Relaxed structures: HfMo2O8

In HfMo2O8, one O atom in 32 (3-fold site) was replaced by P, S or Se. All runs used one cell of 44 atoms, in which the atoms and the lattice relaxed.

P substituting for O (3-fold site) in HfMo2O8 (C2/c), 1 in 32, spin-polarized, relaxed in HSE06:
44
Lattice="1.5842 -3.9992 6.3813 1.674 4.1376 6.4431 -11.4697 -0.1302 0.1204" pbc="T T T"
O -5.037 0.422 1.123
Hf -1.023 0.131 1.617
O -8.465 0.106 2.251
O -2.814 -0.94 2.724
O -0.086 -1.371 2.77
O -4.062 1.322 3.587
O -1.32 0.923 3.722
Mo 0.191 -1.846 4.688
O -4.71 -1.399 4.715
O -7.16 -0.085 4.746
Mo -5.367 2.394 4.723
O 1.038 2.388 4.746
Hf -3.021 -0.118 4.783
Mo -0.695 2.245 4.891
O -1.524 -1.587 5.016
Mo -6.403 -1.485 5.248
O 0.933 -0.452 5.186
O -7.04 2.673 5.181
O 0.84 -3.136 5.874
O -4.763 1.051 5.882
O -2.004 1.304 6.026
O -7.77 -2.724 6.196
O -0.415 2.844 6.839
O -3.278 -0.855 6.9
O -9.061 2.992 7.078
O -6.117 -1.319 7.15
O -9.279 0.254 7.607
O -1.001 -2.451 7.766
Hf -4.917 0.275 7.815
O -6.81 1.348 7.82
Mo -1.696 1.887 7.982
Mo -2.718 -2.203 8.066
Mo -7.58 -2.45 8.168
Mo -8.525 1.607 8.194
O -3.435 1.708 8.18
O -9.338 -2.705 8.377
O -1.055 0.452 8.52
O -4.079 -1.161 9.189
O -7.208 -1.282 9.462
O -8.326 1.104 10.105
P -5.554 1.143 10.116
O 0.29 -0.308 10.712
Hf -7.314 -0.265 11.434
O -2.976 -0.249 11.606

P substituting for O (3-fold site) in HfMo2O8 (C2/c), 1 in 32, spin-polarized, relaxed in PBEsol:
44
Lattice="1.6432 -3.9116 6.3631 1.7029 4.055 6.4383 -11.5687 -0.0831 0.0662" pbc="T T T"
O -4.982 0.31 1.035
Hf -1.04 0.123 1.616
O -8.708 0.098 2.196
O -2.791 -0.925 2.703
O -0.068 -1.34 2.787
O -4.1 1.271 3.541
O -1.337 0.911 3.705
O -7.015 0.083 4.529
Mo 0.171 -1.792 4.704
O -4.682 -1.422 4.668
Mo -5.462 2.316 4.671
Hf -3.033 -0.112 4.76
O 1.115 2.315 4.75
Mo -0.639 2.2 4.885
O -1.573 -1.598 4.999
Mo -6.405 -1.385 5.143
O -7.132 2.688 5.167
O 0.812 -0.345 5.274
O 0.873 -3.067 5.882
O -4.76 1.028 5.852
O -2.02 1.299 6.006
O -7.864 -2.573 6.087
O -0.36 2.749 6.829
O -3.292 -0.841 6.851
O -9.126 3.016 7.044
O -6.188 -1.231 7.061
O -9.13 0.264 7.571
O -0.938 -2.375 7.727
Hf -4.922 0.264 7.78
O -6.716 1.462 7.842
Mo -2.679 -2.182 8.01
Mo -1.705 1.826 7.959
Mo -7.679 -2.308 8.083
O 2.119 -2.42 8.234
Mo -8.472 1.685 8.179
O -3.463 1.685 8.173
O -1.118 0.349 8.519
O -4.143 -1.209 9.113
O -7.227 -1.17 9.4
O -8.268 1.229 10.09
P -5.543 1.151 10.057
O 0.471 -0.218 10.672
Hf -7.325 -0.188 11.386
O -2.984 -0.213 11.483

P substituting for O (3-fold site) in HfMo2O8 (C2/c), 1 in 32, spin-polarized, relaxed in r2SCAN:
44
Lattice="1.6307 -3.9234 6.3783 1.7021 4.0786 6.4574 -11.5652 -0.1004 0.0776" pbc="T T T"
O -4.997 0.378 1.117
Hf -1.029 0.133 1.613
O -8.601 0.016 2.234
O -2.819 -0.908 2.711
O -0.116 -1.386 2.76
O -4.046 1.362 3.583
O -1.319 0.929 3.712
Mo 0.167 -1.825 4.683
O -4.721 -1.348 4.661
O -7.162 0.03 4.735
Mo -5.401 2.415 4.716
Hf -3.033 -0.094 4.773
O 1.1 2.33 4.755
Mo -0.651 2.234 4.888
O -1.562 -1.574 5.022
Mo -6.425 -1.413 5.209
O 0.879 -0.393 5.175
O -7.083 2.71 5.189
O 0.891 -3.075 5.886
O -4.779 1.073 5.876
O -2.024 1.329 6.013
O -7.828 -2.652 6.161
O -0.374 2.789 6.848
O -3.295 -0.813 6.874
O -9.128 2.972 7.049
O -6.106 -1.324 7.12
O -9.316 0.207 7.568
O -0.933 -2.359 7.738
Hf -4.952 0.291 7.801
O -6.843 1.325 7.762
Mo -1.717 1.863 7.983
Mo -7.611 -2.415 8.143
Mo -2.664 -2.13 8.052
Mo -8.571 1.585 8.159
O -3.471 1.721 8.176
O -9.383 -2.61 8.363
O -1.134 0.386 8.539
O -4.094 -1.115 9.173
O -7.182 -1.246 9.44
O -8.354 1.118 10.076
P -5.599 1.23 10.065
O 0.451 -0.196 10.692
Hf -7.319 -0.214 11.41
O -2.961 -0.129 11.589

S substituting for O (3-fold site) in HfMo2O8 (C2/c), 1 in 32, relaxed in HSE06:
44
Lattice="1.6082 -3.9758 6.3612 1.6763 4.1334 6.4408 -11.4251 -0.0995 0.086" pbc="T T T"
O -5.006 0.428 1.118
Hf -1.003 0.154 1.605
O -8.392 0.125 2.251
O -0.092 -1.357 2.749
O -2.798 -0.915 2.714
O -4.041 1.337 3.582
O -1.296 0.956 3.72
Mo 0.213 -1.829 4.654
O -4.672 -1.394 4.683
Mo -5.349 2.406 4.718
O 1.075 2.424 4.736
O -7.052 -0.053 4.795
Hf -2.99 -0.082 4.784
Mo -0.66 2.275 4.887
O -1.492 -1.548 5.017
O 0.988 -0.436 5.101
Mo -6.36 -1.517 5.188
O -7.022 2.669 5.17
O 0.895 -3.09 5.86
O -4.719 1.071 5.883
O -1.973 1.332 6.022
O -7.712 -2.718 6.156
O -0.395 2.867 6.831
O -3.262 -0.821 6.882
O -9.018 3.03 7.03
O -6.008 -1.35 7.077
O -9.379 0.296 7.549
O -0.958 -2.4 7.743
O -6.857 1.258 7.671
Hf -4.92 0.294 7.813
Mo -2.677 -2.166 8.042
Mo -1.684 1.911 7.975
Mo -7.474 -2.413 8.128
Mo -8.531 1.599 8.118
O -3.424 1.721 8.168
O -9.229 -2.646 8.346
O -1.045 0.477 8.519
O -4.04 -1.134 9.165
O -7.067 -1.203 9.38
O -8.329 1.086 10.024
S -5.534 1.276 10.031
O 0.347 -0.253 10.692
Hf -7.209 -0.179 11.377
O -2.942 -0.211 11.582

S substituting for O (3-fold site) in HfMo2O8 (C2/c), 1 in 32, relaxed in PBEsol:
44
Lattice="1.6928 -3.8789 6.3519 1.7266 4.0491 6.4513 -11.5249 -0.0468 -0.0098" pbc="T T T"
O -4.947 0.326 1.048
Hf -1.015 0.161 1.598
O -8.597 0.096 2.18
O -2.762 -0.88 2.68
O -0.08 -1.32 2.759
O -4.066 1.303 3.544
O -1.305 0.968 3.704
O -4.593 -1.421 4.603
O -6.855 0.122 4.609
Mo 0.202 -1.772 4.661
Mo -5.443 2.319 4.679
O 1.176 2.363 4.721
Hf -2.979 -0.055 4.764
Mo -0.578 2.242 4.882
O -1.53 -1.547 5.003
Mo -6.304 -1.42 5.074
O -7.123 2.671 5.129
O 0.881 -0.316 5.155
O 0.968 -2.992 5.87
O -4.68 1.054 5.864
O -7.757 -2.557 6.047
O -1.951 1.33 6.01
O -3.256 -0.799 6.843
O -0.311 2.785 6.821
O -5.984 -1.316 6.966
O -9.074 3.056 6.957
O -9.312 0.301 7.474
O -6.804 1.326 7.597
O -0.864 -2.298 7.709
Hf -4.927 0.285 7.791
Mo -7.512 -2.289 8.021
Mo -2.607 -2.121 8
Mo -1.662 1.862 7.96
Mo -8.501 1.653 8.05
O -3.416 1.682 8.16
O -9.279 -2.452 8.258
O -1.06 0.395 8.528
O -4.058 -1.147 9.114
O -6.995 -1.059 9.247
S -5.527 1.367 9.946
O -8.279 1.184 9.956
O 0.577 -0.137 10.674
Hf -7.176 -0.077 11.298
O -2.956 -0.16 11.502

S substituting for O (3-fold site) in HfMo2O8 (C2/c), 1 in 32, relaxed in r2SCAN:
44
Lattice="1.6629 -3.9038 6.3584 1.7088 4.0749 6.4543 -11.5182 -0.0652 0.0316" pbc="T T T"
O -4.967 0.379 1.11
Hf -1.006 0.162 1.601
O -8.517 0.057 2.216
O -0.119 -1.367 2.738
O -2.794 -0.88 2.699
O -4.03 1.369 3.58
O -1.294 0.966 3.711
Mo 0.195 -1.809 4.646
O -4.657 -1.36 4.617
Mo -5.393 2.409 4.716
O 1.143 2.368 4.735
Hf -2.993 -0.058 4.775
O -7.005 0.067 4.759
Mo -0.609 2.265 4.885
O -1.523 -1.534 5.024
Mo -6.357 -1.446 5.132
O 0.944 -0.375 5.079
O -7.077 2.7 5.169
O 0.957 -3.024 5.869
O -4.723 1.091 5.888
O -1.979 1.351 6.013
O -7.755 -2.632 6.107
O -0.345 2.815 6.837
O -3.271 -0.787 6.862
O -5.977 -1.357 7.025
O -9.077 3.022 6.987
O -9.432 0.263 7.487
O -6.891 1.229 7.604
O -0.884 -2.312 7.717
Hf -4.954 0.297 7.811
Mo -2.62 -2.102 8.03
Mo -1.691 1.884 7.978
Mo -7.492 -2.366 8.083
Mo -8.578 1.581 8.065
O -3.442 1.713 8.171
O -9.261 -2.543 8.319
O -1.093 0.415 8.539
O -4.05 -1.099 9.153
O -7.014 -1.14 9.322
O -8.363 1.091 9.975
S -5.595 1.393 9.963
O 0.512 -0.146 10.68
Hf -7.206 -0.119 11.336
O -2.941 -0.103 11.563

Se substituting for O (3-fold site) in HfMo2O8 (C2/c), 1 in 32, relaxed in HSE06:
44
Lattice="1.61 -3.9756 6.3709 1.7589 4.1963 6.4673 -11.4615 -0.218 0.0201" pbc="T T T"
O -4.98 0.462 1.147
Hf -0.985 0.126 1.566
O -8.278 0.017 2.174
O -0.138 -1.429 2.685
O -2.807 -0.914 2.709
O -3.997 1.371 3.601
O -1.284 0.944 3.719
Mo 0.216 -1.905 4.588
O -4.621 -1.401 4.676
O 1.068 2.345 4.743
Mo -5.281 2.452 4.739
Hf -2.961 -0.081 4.787
O 1.089 -0.545 4.938
O -6.992 -0.014 4.919
Mo -0.675 2.268 4.887
O -1.459 -1.544 5.015
O -6.963 2.729 5.147
Mo -6.29 -1.485 5.264
O 0.929 -3.141 5.818
O -4.677 1.105 5.908
O -1.951 1.351 6.036
O -7.595 -2.717 6.211
O -0.376 2.929 6.826
O -3.203 -0.8 6.897
O -9.017 2.895 6.926
O -5.897 -1.383 7.133
O -9.441 0.155 7.359
O -6.908 1.102 7.617
O -0.913 -2.393 7.747
Hf -4.87 0.313 7.832
Mo -8.595 1.427 8.003
Mo -1.628 1.977 8.001
Mo -7.439 -2.555 8.099
Mo -2.629 -2.136 8.065
O -3.362 1.744 8.202
O -9.191 -2.872 8.318
O -0.96 0.548 8.52
O -3.958 -1.059 9.2
O -7.041 -1.333 9.386
O -8.481 0.82 9.89
Se -5.709 1.505 10.015
O 0.361 -0.251 10.693
Hf -7.271 -0.402 11.249
O -2.879 -0.167 11.631

Se substituting for O (3-fold site) in HfMo2O8 (C2/c), 1 in 32, relaxed in PBEsol:
44
Lattice="1.7222 -3.8691 6.3492 1.7685 4.0716 6.4659 -11.564 -0.0644 -0.0643" pbc="T T T"
O -4.958 0.329 1.089
Hf -1.007 0.163 1.579
O -8.586 0.057 2.116
O -0.113 -1.365 2.703
O -2.754 -0.863 2.681
O -4.047 1.333 3.561
O -1.292 0.99 3.702
Mo 0.216 -1.818 4.602
O -4.565 -1.398 4.58
O -6.795 0.229 4.711
O 1.177 2.339 4.73
Mo -5.404 2.362 4.697
Hf -2.948 -0.035 4.767
Mo -0.579 2.264 4.888
O -1.491 -1.509 5.005
O 0.994 -0.384 4.995
Mo -6.258 -1.343 5.103
O -7.077 2.795 5.106
O 1.021 -2.997 5.841
O -4.639 1.103 5.901
O -7.693 -2.531 6.027
O -1.921 1.346 6.025
O -3.221 -0.792 6.843
O -0.291 2.825 6.823
O -9.073 3.028 6.874
O -5.903 -1.355 6.982
O -9.463 0.275 7.317
O -6.9 1.177 7.514
O -0.834 -2.289 7.697
Hf -4.901 0.286 7.794
Mo -8.591 1.567 7.938
Mo -7.483 -2.318 7.981
Mo -2.573 -2.103 8.01
Mo -1.607 1.886 7.984
O -9.255 -2.495 8.205
O -3.351 1.645 8.198
O -0.96 0.431 8.53
O -4.006 -1.099 9.13
O -6.955 -1.096 9.236
O -8.408 1.031 9.834
Se -5.697 1.69 9.826
O 0.62 -0.092 10.692
Hf -7.182 -0.115 11.212
O -2.859 -0.116 11.493

Se substituting for O (3-fold site) in HfMo2O8 (C2/c), 1 in 32, relaxed in r2SCAN:
44
Lattice="1.6629 -3.9126 6.3677 1.7577 4.1144 6.4692 -11.543 -0.1365 -0.0057" pbc="T T T"
O -4.963 0.398 1.141
Hf -0.994 0.145 1.58
O -8.438 -0.002 2.146
O -0.161 -1.429 2.687
O -2.799 -0.882 2.706
O -4.002 1.391 3.597
O -1.286 0.963 3.711
Mo 0.205 -1.871 4.595
O -4.628 -1.36 4.624
O 1.126 2.321 4.748
Mo -5.339 2.449 4.734
Hf -2.97 -0.059 4.781
O 1.053 -0.471 4.929
O -6.972 0.102 4.866
Mo -0.63 2.27 4.89
O -1.486 -1.515 5.03
Mo -6.314 -1.416 5.199
O -7.025 2.765 5.162
O 0.982 -3.065 5.842
O -4.695 1.122 5.915
O -1.967 1.363 6.027
O -7.687 -2.64 6.141
O -0.339 2.86 6.838
O -3.233 -0.782 6.876
O -9.071 2.934 6.923
O -5.911 -1.388 7.078
O -9.516 0.169 7.346
O -6.952 1.09 7.569
O -0.864 -2.322 7.724
Hf -4.918 0.303 7.819
Mo -8.647 1.449 7.984
Mo -1.65 1.922 8.002
Mo -7.476 -2.453 8.069
Mo -2.595 -2.094 8.052
O -3.397 1.714 8.204
O -9.245 -2.692 8.306
O -1.025 0.456 8.539
O -3.999 -1.052 9.183
O -7.008 -1.241 9.356
O -8.49 0.884 9.881
Se -5.747 1.584 9.931
O 0.504 -0.142 10.698
Hf -7.247 -0.267 11.267
O -2.879 -0.076 11.592
